NbV5 (P-3m1)

The starting structure is a calculated one from the Alexandria database (agm005546017).

Our DFT code relaxed the cell in r2SCAN, with our DFT code's soft PAW datasets, plane waves to 500 eV, Gaussian smearing of 0.1 eV. A copy was also relaxed with the hybrid HSE06 (our DFT code).

Computing times, on virtual CPUs of a shared AMD EPYC server
Method | k-points | One run
r2SCAN (our DFT code) | 10×10×7 | 34 s on 1 CPU
r2SCAN+SOC (our DFT code) | 10×10×7 | 86 s on 1 CPU
TM (VASP) | 10×10×7 | not given
HSE06 (our DFT code) | 8×8×6 | 39 s on 4 CPUs
One run is the wall time to compute the 6-atom cell from scratch, at fixed geometry with those k-points, plus any analysis of its bands, orbitals and charges, which differs between methods.

The plasma energy is the unscreened one, from the bands' slopes on the Fermi surface, which was sampled on a fine grid of its own, and not on the k-mesh. It is not the plasmon's energy, which is shifted by transitions between bands. Among metals that have been measured, Drude fits to optical data mostly come within 10% of such values for simple and noble metals. They are up to about 40% lower for transition metals and their compounds, and lower still for strongly correlated ones. The mean over directions is a root mean square. The product ρλ of resistivity and mean free path follows from the Fermi surface alone, which was sampled on a fine grid of its own, and not on the k-mesh. It assumes one mean free path λ for all electrons, and gives neither ρ nor λ by itself. The smaller it is, the less resistivity a thin film's or wire's surfaces add. As a guide to real films it is rough: among metals that have been measured, fits to resistivity against thickness match it for some, and are larger for most, at times tenfold. The mean over directions is a harmonic one. HSE06 tends to make a metal's bands too wide and its moments too large, so a GGA is often nearer to measurement.

Property | r2SCAN | HSE06
Formation energy (eV/atom) | 0.035 | 0.041
Volume per atom (Å³) | 14.07 | 13.85
Drude plasma energy (mean over directions), in eV | 5.72 | n/a
Resistivity times mean free path, ρλ (mean over directions), in 10⁻¹⁶ Ω m² | 5.68 | n/a

It has no band gap in r2SCAN, and the states at the Fermi level are mainly V d. It has none in HSE06 either.

At 0 K, r2SCAN finds no imaginary vibration in a supercell of 192 atoms. In r2SCAN it is unstable against its elements.

The crystal is trigonal (P-3m1). Its primitive cell in POSCAR format:
NbV5
1.0
4.3052 0 0
-2.1526 3.7284 0
0 0 5.2596
V Nb
5 1
Direct
0 0 0.5
0.3333 0.6667 0.175
0.6667 0.3333 0.825
0.3333 0.6667 0.6533
0.6667 0.3333 0.3467
0 0 0